Tetragonal MgMnO2 from first principles

The starting structure is Materials Project mp-1003856.

VASP relaxed the atoms and the lattice in PBE+U, with PBE PAW potentials (O, Mg, Mn_pv), a 520 eV cutoff, Gaussian smearing of 0.05 eV, U = 3.9 eV on Mn d and 5×5×5 k-points along the computed cell's own vectors. r2SCAN was run once at that geometry, with no U, from the same starting spins. The spins are collinear and spin–orbit coupling is left out, so no moment has an orbital part. An atom's moment is the part within a sphere round it, so the atoms' moments needn't add up to the cell's. In a test, such moments on V to Ni lay typically 0.2 to 0.4 μB from measured ordered moments. In a test, a search of spin orders like the one below ended with antiparallel spins for three in four known antiferromagnets, and with parallel ones for seven in eight ferromagnets.

Computing times, on virtual CPUs of a shared Intel Xeon server
Method | k-points | Work | Runs | Total CPU time
PBE+U (VASP) | 5×5×5 | 1 cell of 16 atoms, relaxed | 6 | 27 min
r2SCAN (VASP) | 5×5×5 | 1 cell of 16 atoms, fixed geometry | 1 | 16 min
A total includes any relaxation, mostly from another method's geometry, and further runs for band edges, spin states, other properties or references, whose cells and meshes can differ.

The relaxed crystal lies within 0.1 Å of the higher symmetry Fd-3m. In a test of crystals so near a higher symmetry, about one in twenty had stopped over 1 meV per atom short of its minimum. The PBE+U formation energy is against the pure elements, each relaxed by the same method but with no U on Mn. It includes the fitted corrections of Wang et al. (2021) that the Materials Project uses: −0.687 eV for each O and −1.668 eV for each Mn. In a test on known compounds, such values lay typically 0.05 eV per atom from measured enthalpies, and over 0.18 in one case of ten. It doesn't show whether the crystal is stable against other compounds.

The crystal is tetragonal (I41/amd). Its 16-atom cell in POSCAR format:
MgMnO2
1.0
-3.0976 3.0976 4.3691
3.0976 -3.0976 4.3691
3.0976 3.0976 -4.3691
O Mg Mn
8 4 4
Direct
0.6194 0.8591 0.2397
0.6203 0.3806 0.2397
0.6194 0.3797 0.7603
0.1409 0.3806 0.7603
0.1297 0.8694 0.2603
0.1306 0.3909 0.2603
0.6091 0.8694 0.7397
0.1306 0.8703 0.7397
0.375 0.125 0.75
0.875 0.625 0.25
0.375 0.625 0.25
0.375 0.625 0.75
0.875 0.125 0.25
0.875 0.625 0.75
0.375 0.125 0.25
0.875 0.125 0.75

Spin moments in μB, in the same order of atoms:
PBE+U: −0.03 0.03 −0.03 0.03 0.03 −0.03 0.03 −0.03 0.01 −0.01 0.01 −0.01 4.59 4.59 −4.59 −4.59
r2SCAN: −0.04 0.04 −0.04 0.04 0.04 −0.04 0.04 −0.04 0.01 −0.01 0.01 −0.01 4.50 4.50 −4.50 −4.50

Property | Method and value
Net spin moment of the 16-atom cell | PBE+U gives 0.00 μB, r2SCAN gives 0.00 μB
Formation energy | PBE+U gives −2.509 eV/atom
Volume | PBE+U gives 10.48 Å³ per atom

In PBE+U the state given has antiparallel spins that cancel, and a gap at the computed k-points. Its spins started with sizes of 5 μB on Mn. The crystal was first relaxed from a start with parallel spins, and two other patterns of signs were then tried at that geometry. The lower lay 42 meV per atom of Mn below the first state, so it was relaxed in its turn and is the one given. The first had parallel spins, with a net moment of 20.00 μB for this cell. An order that wasn't tried may lie lower. The relaxation kept the symmetry of the atoms and their starting spins. Any distortions of under 0.02 Å were then averaged out.